Computed properties of Sb4GaN4As (I-4m2)

Sb4GaN4As was modelled from In4GaP4As (I-4m2; itself made from InP by substitution) by replacing P by N, then replacing In by Sb.

Method
We optimised the atoms and lattice with plane-wave r2SCAN in VASP, keeping the symmetry. For comparison we relaxed it with PBEsol (VASP) and the machine-learned potential PET-MAD-S 1.6.

Computing times, on virtual CPUs of a shared AMD EPYC server
Method | k-points | One run
r2SCAN (VASP) | 8×8×8 | 4.4 min on 2 CPUs
PBEsol (VASP) | 8×8×8 | 2.2 min on 1 CPU
MS0 (VASP) | 8×8×8 | 2.8 min on 4 CPUs
SCAN (VASP) | 8×8×8 | 9.2 min on 8 CPUs
PET-MAD-S 1.6 | n/a | under 1 s on 1 CPU
One run is the wall time to compute the 10-atom cell from scratch, at fixed geometry with those k-points, plus any analysis of its bands, orbitals and charges, which differs between methods.

The cell's proportions changed by 52% as it relaxed. A machine-learned potential finds that this structure, once disturbed, distorts and gains at least 166 meV per atom. Optical values are for the mean permittivity over polarisations, from direct transitions, broadened by 0.1 eV or more, and lack excitons, local fields and phonons. They have a k-mesh of their own (12×12×12), which can leave them a few per cent off. Free electrons have Gaussian fillings of 0.2 eV here, and an assumed damping of 0.1 eV. In tests on known metals, the reflectance of orange or red light was typically 5 points off, but up to 30 in coloured ones such as copper and gold. In tests on known crystals, the index and extinction at 193 nm were typically 0.1 off, and at times 0.6.

Structure
data_Sb4GaN4As
_symmetry_space_group_name_H-M 'I-4m2'
_symmetry_Int_Tables_number 119
_cell_length_a 3.2
_cell_length_b 3.2
_cell_length_c 36.132
_cell_angle_alpha 90
_cell_angle_beta 90
_cell_angle_gamma 90
loop_
_atom_site_label
_atom_site_fract_x
_atom_site_fract_y
_atom_site_fract_z
N1 0 0.5 0.0309
N2 0.5 0 0.1409
Ga1 0 0 0.5
As1 0 0.5 0.25
Sb1 0 0 0.3249
Sb2 0 0 0.0731

Properties
Property | r2SCAN | PBEsol | PET-MAD-S 1.6
Formation energy (eV/atom) | 0.492 | 0.427 | 0.508
Volume per atom (Å³) | 18.50 | 17.85 | 18.45
Reflectance at 589 nm (%) | 37.4 | 56.4 | n/a
Refractive index at 589 nm | 2.69 | 2.44 | n/a
Extinction coefficient at 193 nm | 1.72 | 2.01 | n/a

It has no band gap in r2SCAN, and the states at the Fermi level are mainly N p and Sb p.

Stability
At 0 K, PET-MAD-S 1.6 finds it unstable, with imaginary vibration at the zone centre (down to 67i cm⁻¹). In r2SCAN it is unstable against its elements.